Relaxed structures: Ta2Ru

In Ta2Ru, a fraction x of the Ta atoms was replaced by Nb. Every composition used one cell of 6 atoms with 4 of these sites, and the atoms and the lattice relaxed.

Ta2Ru (Fmmm), relaxed in OFR2 (VASP):
{"group": "Fmmm", "cell": {"a": 4.483, "b": 4.485, "c": 9.724}, "sites": [["Ru", "4a", 0, 0, 0], ["Ta", "8i", 0, 0, 0.337]]}

Ta2Ru (Fmmm), relaxed in r2SCAN+D3(BJ)+SOC (our DFT code):
{"group": "Fmmm", "cell": {"a": 4.472, "b": 4.474, "c": 9.752}, "sites": [["Ru", "4a", 0, 0, 0], ["Ta", "8i", 0, 0, 0.3372]]}

Ta2Ru (Fmmm), relaxed in HISS (our DFT code):
{"group": "Fmmm", "cell": {"a": 4.452, "b": 4.462, "c": 9.843}, "sites": [["Ru", "4a", 0, 0, 0], ["Ta", "8i", 0, 0, 0.3368]]}

TaNbRu (Fmm2), relaxed in OFR2 (VASP):
{"group": "Fmm2", "cell": {"a": 4.494, "b": 4.497, "c": 9.669}, "sites": [["Nb", "4a", 0, 0, 0.3362], ["Ru", "4a", 0, 0, 0.0011], ["Ta", "4a", 0, 0, 0.6626]]}

TaNbRu (Fmm2), relaxed in r2SCAN+D3(BJ)+SOC (our DFT code):
{"group": "Fmm2", "cell": {"a": 4.489, "b": 4.491, "c": 9.697}, "sites": [["Nb", "4a", 0, 0, 0.3362], ["Ru", "4a", 0, 0, 0.0015], ["Ta", "4a", 0, 0, 0.6623]]}

TaNbRu (Fmm2), relaxed in HISS (our DFT code):
{"group": "Fmm2", "cell": {"a": 4.463, "b": 4.466, "c": 9.816}, "sites": [["Nb", "4a", 0, 0, 0.6636], ["Ru", "4a", 0, 0, 0.9987], ["Ta", "4a", 0, 0, 0.3377]]}

Nb2Ru (started in Fmmm), relaxed in OFR2 (VASP):
{"group": "I4/mmm", "cell": {"a": 3.187, "c": 9.613}, "sites": [["Nb", "4e", 0, 0, 0.3365], ["Ru", "2a", 0, 0, 0]]}

Nb2Ru (started in Fmmm), relaxed in r2SCAN+D3(BJ)+SOC (our DFT code):
{"group": "I4/mmm", "cell": {"a": 3.188, "c": 9.631}, "sites": [["Nb", "4e", 0, 0, 0.3367], ["Ru", "2a", 0, 0, 0]]}

Nb2Ru (Fmmm), relaxed in HISS (our DFT code):
{"group": "Fmmm", "cell": {"a": 4.47, "b": 4.484, "c": 9.739}, "sites": [["Nb", "8i", 0, 0, 0.3369], ["Ru", "4a", 0, 0, 0]]}
